Relaxed structures: BP

One point defect at a time was put into BP: B vacancy; P vacancy. The perfect cell has 48 atoms. Its lattice was held, and the atoms relaxed.

BP (P63/mmc), relaxed in r2SCAN+rVV10:
{"group": "P6_3/mmc", "cell": {"a": 3.202, "c": 7.333}, "sites": [["B", "2b", 0, 0, 0.25], ["P", "2c", "1/3", "2/3", 0.25]]}

A neutral B vacancy in BP (P63/mmc), 48-atom cell, spin-polarized, relaxed in r2SCAN+rVV10:
{"group": "R32", "cell": {"a": 11.093, "c": 21.999}, "sites": [["B", "3a", 0, 0, 0], ["B", "6c", 0, 0, 0.1671], ["B", "6c", 0, 0, 0.3346], ["B", "9d", 0, 0.5, 0], ["B", "9e", 0, 0.5004, 0.5], ["B", "18f", 0, 0.5, 0.667], ["B", "18f", 0.0028, 0.5006, 0.1665], ["P", "9d", 0, 0.3332, 0], ["P", "9d", 0, 0.8333, 0], ["P", "9e", 0, 0.161, 0.5], ["P", "9e", 0, 0.6668, 0.5], ["P", "18f", 0, 0.8333, 0.3344], ["P", "18f", 0.0005, 0.1677, 0.167]]}

A neutral B vacancy in BP (P63/mmc), 48-atom cell, spin-polarized, relaxed in rVV10:
{"group": "R32", "cell": {"a": 11.15, "c": 22.204}, "sites": [["B", "3a", 0, 0, 0], ["B", "6c", 0, 0, 0.1672], ["B", "6c", 0, 0, 0.3347], ["B", "9d", 0, 0.5, 0], ["B", "9e", 0, 0.5005, 0.5], ["B", "18f", 0, 0.5, 0.667], ["B", "18f", 0.0024, 0.5003, 0.1665], ["P", "9d", 0, 0.3333, 0], ["P", "9d", 0, 0.8333, 0], ["P", "9e", 0, 0.1617, 0.5], ["P", "9e", 0, 0.6669, 0.5], ["P", "18f", 0, 0.8333, 0.3346], ["P", "18f", 0.0003, 0.1675, 0.1672]]}

A neutral P vacancy in BP (P63/mmc), 48-atom cell, spin-polarized, relaxed in r2SCAN+rVV10:
{"group": "R32", "cell": {"a": 11.093, "c": 21.999}, "sites": [["B", "9d", 0, 0.1666, 0], ["B", "9d", 0, 0.6666, 0], ["B", "9e", 0, 0.1573, 0.5], ["B", "9e", 0, 0.6645, 0.5], ["B", "18f", 0.0001, 0.1667, 0.6663], ["B", "18f", 0.0035, 0.1707, 0.1668], ["P", "6c", 0, 0, 0.1669], ["P", "9d", 0, 0.3333, 0], ["P", "9d", 0, 0.8333, 0], ["P", "9e", 0, 0.4979, 0.5], ["P", "18f", 0, 0.8334, 0.3336], ["P", "18f", 0.0074, 0.5055, 0.1666]]}

A neutral P vacancy in BP (P63/mmc), 48-atom cell, spin-polarized, relaxed in rVV10:
{"group": "R32", "cell": {"a": 11.15, "c": 22.204}, "sites": [["B", "9d", 0, 0.1666, 0], ["B", "9d", 0, 0.6666, 0], ["B", "9e", 0, 0.1614, 0.5], ["B", "9e", 0, 0.6647, 0.5], ["B", "18f", 0.0001, 0.1667, 0.6661], ["B", "18f", 0.0027, 0.1697, 0.1668], ["P", "6c", 0, 0, 0.1671], ["P", "9d", 0, 0.3332, 0], ["P", "9d", 0, 0.8333, 0], ["P", "9e", 0, 0.4982, 0.5], ["P", "18f", 0, 0.8334, 0.3339], ["P", "18f", 0.0059, 0.5045, 0.1666]]}
